Crystal record: La2AgPtGa4Al8 (I4/mmm)

La2AgPtGa4Al8 was modelled from LaPdGa2Al4 (P4/mmm) by replacing 50% of the Pd by Pt in an ordered pattern, then replacing Pd by Ag.

The geometry is from r2SCAN (500 eV cutoff) under symmetry constraints. Values from PBEsol and the machine-learned potential PET-OMat-S follow a separate relaxation.

Computing times, on virtual CPUs of a shared AMD EPYC server
Method | k-points | One run
r2SCAN | 5×5×5 | 59 s on 1 CPU
PBEsol | 5×5×5 | 30 s on 1 CPU
r2SCAN+rVV10 | 5×5×5 | 53 s on 1 CPU
PET-OMat-S | n/a | under 1 s on 1 CPU
One run is the wall time to compute the 16-atom cell from scratch, at fixed geometry with those k-points, plus any analysis of its bands, orbitals and charges, which differs between methods.

r2SCAN: This metal's shear constants change too much with the k-mesh or smearing to give. The density of states is a broadened average over interpolated bands, and can be 20% or more from the value at the Fermi level itself.

data_La2AgPtGa4Al8
_symmetry_space_group_name_H-M 'I4/mmm'
_symmetry_Int_Tables_number 139
_cell_length_a 6.117
_cell_length_b 6.117
_cell_length_c 16.419
_cell_angle_alpha 90
_cell_angle_beta 90
_cell_angle_gamma 90
loop_
_atom_site_label
_atom_site_fract_x
_atom_site_fract_y
_atom_site_fract_z
Al1 0.2445 0.2445 0.0862
Ga1 0 0.5 0.1756
Pt1 0 0 0
Ag1 0 0 0.5
La1 0 0 0.2532

At 0 K, PBEsol finds no imaginary vibration at the zone centre, though PET-OMat-S finds it unstable, with imaginary vibration in a supercell of 64 atoms (down to 35i cm⁻¹).

Formation energy (eV/atom): r2SCAN gives −0.589, PBEsol gives −0.540, PET-OMat-S gives −0.502
Volume per atom (Å³): r2SCAN gives 19.20, PBEsol gives 18.90, PET-OMat-S gives 19.62
Bulk modulus (GPa): r2SCAN gives 92, PBEsol gives 92, PET-OMat-S gives 81
Density of states within 0.4 eV of E_F (states/eV per atom): r2SCAN gives 0.23, PBEsol gives 0.25
Highest phonon at Γ (cm⁻¹): PBEsol gives 355, PET-OMat-S gives 333

It has no band gap in r2SCAN.